Orthorhombic Ga2B4N3P3 from first principles

Ga2B4N3P3 was derived from Al2B4N3P3 (Amm2; itself made from BN by substitution) by replacing Al by Ga.

Method
Structure relaxed by PBE+D3(BJ) in the program VASP. Also run on that structure: the hybrid HSE06@PBE (GPAW). Relaxed separately: the machine-learned potential PET-OMAD-S+D3(BJ).

Computing times, on virtual CPUs of a shared server
Method | k-points | One run
PBE+D3(BJ) (VASP) | 8×8×4 | not given
r2SCAN+D3(BJ) (VASP) | 8×8×4 | not given
HSE06@PBE (GPAW) | 4×4×2 | 8 min on 2 CPUs
PET-OMAD-S+D3(BJ) | n/a | under 1 s on 1 CPU
One run is the wall time to compute the 12-atom cell from scratch, at fixed geometry with those k-points, plus any analysis of its bands, orbitals and charges, which differs between methods.

A machine-learned potential finds that this structure, once disturbed, distorts and gains at least 74 meV per atom. The HSE06@PBE k-mesh misses a band edge, which was reached by a step of 0.13 eV along the PBE+D3(BJ) bands. The formation energy's elemental references include orthorhombic P. In PBE+D3(BJ), the conduction edge lies off the points of symmetry and was only roughly located, which at times puts the electron mass 10% or more off.

Structure
The crystal is orthorhombic (Amm2). Its primitive cell in extended XYZ format, in Å:
12
Lattice="0 3.0957 0 0 -1.5478 -8.1287 -6.7259 0 0" pbc="T T T"
B -3.363 1.548 -7.08
B 0 0 -0.801
B -3.363 1.548 -1.936
B 0 1.548 -3.533
N -3.363 0 -6.404
N 0 1.548 -7.526
N -3.363 1.548 -3.383
Ga -3.363 0 -4.435
Ga 0 0 -6.611
P 0 1.548 -1.757
P 0 0 -4.444
P -3.363 0 -0.863

Properties
Property | Method and value
Band gap (eV) | PBE+D3(BJ) gives 0.68, HSE06@PBE gives 1.30
Formation energy (eV/atom) | PBE+D3(BJ) gives −0.064, PET-OMAD-S+D3(BJ) gives −0.079
Volume per atom (Å³) | PBE+D3(BJ) gives 14.10, PET-OMAD-S+D3(BJ) gives 13.17
Harmonic-mean electron mass (m_e) | PBE+D3(BJ) gives 0.573

In PBE+D3(BJ) the gap is indirect; the valence edge is mainly P p; the conduction edge is mainly B p.

Stability
At 0 K, PET-OMAD-S+D3(BJ) finds it unstable, with imaginary vibration at the zone centre (down to 142i cm⁻¹).